Relaxed structures: Ga5N2As2Sb

In Ga5N2As2Sb, one As atom in 8 (site 1 of 2) was replaced by Si, Ge or Sn. All runs used one cell of 40 atoms, in which the atoms and the lattice relaxed.

Ga5N2As2Sb (R3m), relaxed in r2SCAN:
{"group": "R3m", "cell": {"a": 3.734, "c": 47.197}, "sites": [["As", "3a", 0, 0, 0.0587], ["As", "3a", 0, 0, 0.6538], ["Ga", "3a", 0, 0, 0.0079], ["Ga", "3a", 0, 0, 0.1814], ["Ga", "3a", 0, 0, 0.4129], ["Ga", "3a", 0, 0, 0.6031], ["Ga", "3a", 0, 0, 0.7983], ["N", "3a", 0, 0, 0.4539], ["N", "3a", 0, 0, 0.8396], ["Sb", "3a", 0, 0, 0.2405]]}

Ga5N2As2Sb (R3m), relaxed in PBEsol:
{"group": "R3m", "cell": {"a": 3.717, "c": 47.225}, "sites": [["As", "3a", 0, 0, 0.0587], ["As", "3a", 0, 0, 0.6536], ["Ga", "3a", 0, 0, 0.008], ["Ga", "3a", 0, 0, 0.1814], ["Ga", "3a", 0, 0, 0.4131], ["Ga", "3a", 0, 0, 0.603], ["Ga", "3a", 0, 0, 0.7982], ["N", "3a", 0, 0, 0.4541], ["N", "3a", 0, 0, 0.8397], ["Sb", "3a", 0, 0, 0.2401]]}

Ga5N2As2Sb (R3m), relaxed in r2SCAN+D3(BJ)-ATM:
{"group": "R3m", "cell": {"a": 3.719, "c": 47.058}, "sites": [["As", "3a", 0, 0, 0.3463], ["As", "3a", 0, 0, 0.9414], ["Ga", "3a", 0, 0, 0.2017], ["Ga", "3a", 0, 0, 0.3969], ["Ga", "3a", 0, 0, 0.5871], ["Ga", "3a", 0, 0, 0.8185], ["Ga", "3a", 0, 0, 0.9921], ["N", "3a", 0, 0, 0.1603], ["N", "3a", 0, 0, 0.546], ["Sb", "3a", 0, 0, 0.7596]]}

Si substituting for As (site 1 of 2) in Ga5N2As2Sb (R3m), 1 in 8, spin-polarized, relaxed in r2SCAN:
{"group": "R3m", "cell": {"a": 7.442, "c": 47.088}, "sites": [["As", "3a", 0, 0, 0.6535], ["As", "9b", 0.0023, 0.5011, 0.6532], ["As", "9b", 0.1685, 0.3371, 0.3919], ["Ga", "3a", 0, 0, 0.0087], ["Ga", "3a", 0, 0, 0.1821], ["Ga", "3a", 0, 0, 0.4122], ["Ga", "3a", 0, 0, 0.6029], ["Ga", "3a", 0, 0, 0.7982], ["Ga", "9b", 0.0015, 0.5007, 0.0075], ["Ga", "9b", 0.1669, 0.3338, 0.5156], ["Ga", "9b", 0.1671, 0.3342, 0.1315], ["Ga", "9b", 0.1672, 0.3344, 0.936], ["Ga", "9b", 0.1716, 0.3433, 0.7464], ["N", "3a", 0, 0, 0.4537], ["N", "3a", 0, 0, 0.8398], ["N", "9b", 0.0033, 0.5017, 0.4544], ["N", "9b", 0.167, 0.334, 0.173], ["Sb", "3a", 0, 0, 0.2402], ["Sb", "9b", 0.0003, 0.5001, 0.2405], ["Si", "3a", 0, 0, 0.0584]]}

Si substituting for As (site 1 of 2) in Ga5N2As2Sb (R3m), 1 in 8, spin-polarized, relaxed in PBEsol:
{"group": "R3m", "cell": {"a": 7.387, "c": 47.526}, "sites": [["As", "3a", 0, 0, 0.6535], ["As", "9b", 0.002, 0.501, 0.6532], ["As", "9b", 0.1684, 0.3367, 0.3917], ["Ga", "3a", 0, 0, 0.0086], ["Ga", "3a", 0, 0, 0.1813], ["Ga", "3a", 0, 0, 0.413], ["Ga", "3a", 0, 0, 0.6031], ["Ga", "3a", 0, 0, 0.7985], ["Ga", "9b", 0.0014, 0.5007, 0.0077], ["Ga", "9b", 0.1668, 0.3336, 0.5149], ["Ga", "9b", 0.1673, 0.3346, 0.1318], ["Ga", "9b", 0.1673, 0.3347, 0.9362], ["Ga", "9b", 0.1713, 0.3426, 0.7472], ["N", "3a", 0, 0, 0.4538], ["N", "3a", 0, 0, 0.8398], ["N", "9b", 0.0027, 0.5013, 0.4545], ["N", "9b", 0.1671, 0.3341, 0.173], ["Sb", "3a", 0, 0, 0.2397], ["Sb", "9b", 0.0001, 0.5001, 0.24], ["Si", "3a", 0, 0, 0.0579]]}

Si substituting for As (site 1 of 2) in Ga5N2As2Sb (R3m), 1 in 8, spin-polarized, relaxed in r2SCAN+D3(BJ)-ATM:
{"group": "R3m", "cell": {"a": 7.409, "c": 46.97}, "sites": [["As", "3a", 0, 0, 0.6535], ["As", "9b", 0.0022, 0.5011, 0.6531], ["As", "9b", 0.1686, 0.3372, 0.3919], ["Ga", "3a", 0, 0, 0.0087], ["Ga", "3a", 0, 0, 0.182], ["Ga", "3a", 0, 0, 0.4123], ["Ga", "3a", 0, 0, 0.6029], ["Ga", "3a", 0, 0, 0.7982], ["Ga", "9b", 0.0016, 0.5008, 0.0076], ["Ga", "9b", 0.1669, 0.3337, 0.5156], ["Ga", "9b", 0.1671, 0.3342, 0.1315], ["Ga", "9b", 0.1673, 0.3346, 0.936], ["Ga", "9b", 0.1717, 0.3435, 0.7465], ["N", "3a", 0, 0, 0.4538], ["N", "3a", 0, 0, 0.8399], ["N", "9b", 0.0032, 0.5016, 0.4545], ["N", "9b", 0.167, 0.3341, 0.1731], ["Sb", "3a", 0, 0, 0.24], ["Sb", "9b", 0.0003, 0.5002, 0.2404], ["Si", "3a", 0, 0, 0.0584]]}

Ge substituting for As (site 1 of 2) in Ga5N2As2Sb (R3m), 1 in 8, spin-polarized, relaxed in r2SCAN:
{"group": "R3m", "cell": {"a": 7.44, "c": 47.403}, "sites": [["As", "3a", 0, 0, 0.6537], ["As", "9b", 0.0004, 0.5002, 0.6531], ["As", "9b", 0.1677, 0.3354, 0.3918], ["Ga", "3a", 0, 0, 0.0077], ["Ga", "3a", 0, 0, 0.1815], ["Ga", "3a", 0, 0, 0.4128], ["Ga", "3a", 0, 0, 0.6032], ["Ga", "3a", 0, 0, 0.7987], ["Ga", "9b", 0.0013, 0.5006, 0.0075], ["Ga", "9b", 0.1668, 0.3335, 0.5152], ["Ga", "9b", 0.1675, 0.3351, 0.1318], ["Ga", "9b", 0.1678, 0.3356, 0.9361], ["Ga", "9b", 0.1692, 0.3384, 0.747], ["Ge", "3a", 0, 0, 0.0577], ["N", "3a", 0, 0, 0.4537], ["N", "3a", 0, 0, 0.8399], ["N", "9b", 0.0036, 0.5018, 0.4544], ["N", "9b", 0.1671, 0.3342, 0.1729], ["Sb", "3a", 0, 0, 0.2398], ["Sb", "9b", 0.0005, 0.5002, 0.2405]]}

Ge substituting for As (site 1 of 2) in Ga5N2As2Sb (R3m), 1 in 8, spin-polarized, relaxed in PBEsol:
{"group": "R3m", "cell": {"a": 7.396, "c": 47.554}, "sites": [["As", "3a", 0, 0, 0.6536], ["As", "9b", 0, 0.5, 0.653], ["As", "9b", 0.1679, 0.3358, 0.3918], ["Ga", "3a", 0, 0, 0.0075], ["Ga", "3a", 0, 0, 0.1813], ["Ga", "3a", 0, 0, 0.4131], ["Ga", "3a", 0, 0, 0.6032], ["Ga", "3a", 0, 0, 0.7988], ["Ga", "9b", 0.0012, 0.5006, 0.0077], ["Ga", "9b", 0.1667, 0.3334, 0.5151], ["Ga", "9b", 0.1675, 0.3351, 0.1319], ["Ga", "9b", 0.1681, 0.3362, 0.936], ["Ga", "9b", 0.1694, 0.3388, 0.7475], ["Ge", "3a", 0, 0, 0.0574], ["N", "3a", 0, 0, 0.4539], ["N", "3a", 0, 0, 0.84], ["N", "9b", 0.0031, 0.5015, 0.4547], ["N", "9b", 0.1671, 0.3342, 0.173], ["Sb", "3a", 0, 0, 0.2393], ["Sb", "9b", 0.0003, 0.5002, 0.2401]]}

Ge substituting for As (site 1 of 2) in Ga5N2As2Sb (R3m), 1 in 8, spin-polarized, relaxed in r2SCAN+D3(BJ)-ATM:
{"group": "R3m", "cell": {"a": 7.41, "c": 47.178}, "sites": [["As", "3a", 0, 0, 0.3464], ["As", "9b", 0.0025, 0.5012, 0.9416], ["As", "9b", 0.1669, 0.3339, 0.6803], ["Ga", "3a", 0, 0, 0.2014], ["Ga", "3a", 0, 0, 0.3969], ["Ga", "3a", 0, 0, 0.5873], ["Ga", "3a", 0, 0, 0.8184], ["Ga", "3a", 0, 0, 0.9923], ["Ga", "9b", 0.0002, 0.5001, 0.8179], ["Ga", "9b", 0.0015, 0.5007, 0.2016], ["Ga", "9b", 0.0022, 0.5011, 0.3973], ["Ga", "9b", 0.0058, 0.5029, 0.5864], ["Ga", "9b", 0.1673, 0.3346, 0.3258], ["Ge", "3a", 0, 0, 0.9423], ["N", "3a", 0, 0, 0.16], ["N", "3a", 0, 0, 0.5462], ["N", "9b", 0.0009, 0.5004, 0.1603], ["N", "9b", 0.1684, 0.3368, 0.8788], ["Sb", "3a", 0, 0, 0.7603], ["Sb", "9b", 0.1669, 0.3338, 0.0929]]}

Sn substituting for As (site 1 of 2) in Ga5N2As2Sb (R3m), 1 in 8, relaxed in r2SCAN:
{"group": "R3m", "cell": {"a": 7.483, "c": 47.641}, "sites": [["As", "3a", 0, 0, 0.6536], ["As", "9b", 0.0002, 0.5001, 0.0583], ["As", "9b", 0.1703, 0.3406, 0.985], ["Ga", "3a", 0, 0, 0.0022], ["Ga", "3a", 0, 0, 0.1815], ["Ga", "3a", 0, 0, 0.4133], ["Ga", "3a", 0, 0, 0.6029], ["Ga", "3a", 0, 0, 0.8003], ["Ga", "9b", 0.0001, 0.5, 0.183], ["Ga", "9b", 0.0005, 0.5002, 0.007], ["Ga", "9b", 0.0093, 0.5047, 0.4154], ["Ga", "9b", 0.1695, 0.3391, 0.1327], ["Ga", "9b", 0.1703, 0.3405, 0.9346], ["N", "3a", 0, 0, 0.4539], ["N", "3a", 0, 0, 0.8411], ["N", "9b", 0.0089, 0.5045, 0.4554], ["N", "9b", 0.1676, 0.3351, 0.1733], ["Sb", "3a", 0, 0, 0.2386], ["Sb", "9b", 0.0016, 0.5008, 0.241], ["Sn", "3a", 0, 0, 0.0553]]}

Sn substituting for As (site 1 of 2) in Ga5N2As2Sb (R3m), 1 in 8, relaxed in PBEsol:
{"group": "R3m", "cell": {"a": 7.367, "c": 48.332}, "sites": [["As", "3a", 0, 0, 0.6541], ["As", "9b", 0.0005, 0.5002, 0.0585], ["As", "9b", 0.1721, 0.3442, 0.985], ["Ga", "3a", 0, 0, 0.0014], ["Ga", "3a", 0, 0, 0.181], ["Ga", "3a", 0, 0, 0.4142], ["Ga", "3a", 0, 0, 0.6037], ["Ga", "3a", 0, 0, 0.8003], ["Ga", "9b", 0.0004, 0.5002, 0.008], ["Ga", "9b", 0.0008, 0.5004, 0.1826], ["Ga", "9b", 0.0073, 0.5036, 0.4162], ["Ga", "9b", 0.1688, 0.3375, 0.1327], ["Ga", "9b", 0.1715, 0.343, 0.935], ["N", "3a", 0, 0, 0.4543], ["N", "3a", 0, 0, 0.8407], ["N", "9b", 0.0052, 0.5026, 0.4557], ["N", "9b", 0.1676, 0.3352, 0.173], ["Sb", "3a", 0, 0, 0.237], ["Sb", "9b", 0.0021, 0.5011, 0.2398], ["Sn", "3a", 0, 0, 0.0539]]}

Sn substituting for As (site 1 of 2) in Ga5N2As2Sb (R3m), 1 in 8, relaxed in r2SCAN+D3(BJ)-ATM:
{"group": "R3m", "cell": {"a": 7.448, "c": 47.503}, "sites": [["As", "3a", 0, 0, 0.6536], ["As", "9b", 0.1668, 0.3335, 0.3917], ["As", "9b", 0.1705, 0.3411, 0.985], ["Ga", "3a", 0, 0, 0.002], ["Ga", "3a", 0, 0, 0.1814], ["Ga", "3a", 0, 0, 0.4133], ["Ga", "3a", 0, 0, 0.6029], ["Ga", "3a", 0, 0, 0.8003], ["Ga", "9b", 0.0003, 0.5002, 0.0071], ["Ga", "9b", 0.0004, 0.5002, 0.183], ["Ga", "9b", 0.0082, 0.5041, 0.4154], ["Ga", "9b", 0.1692, 0.3384, 0.1326], ["Ga", "9b", 0.1704, 0.3408, 0.9347], ["N", "3a", 0, 0, 0.454], ["N", "3a", 0, 0, 0.8411], ["N", "9b", 0.0079, 0.504, 0.4556], ["N", "9b", 0.1676, 0.3352, 0.1734], ["Sb", "3a", 0, 0, 0.2384], ["Sb", "9b", 0.0015, 0.5008, 0.2409], ["Sn", "3a", 0, 0, 0.0551]]}
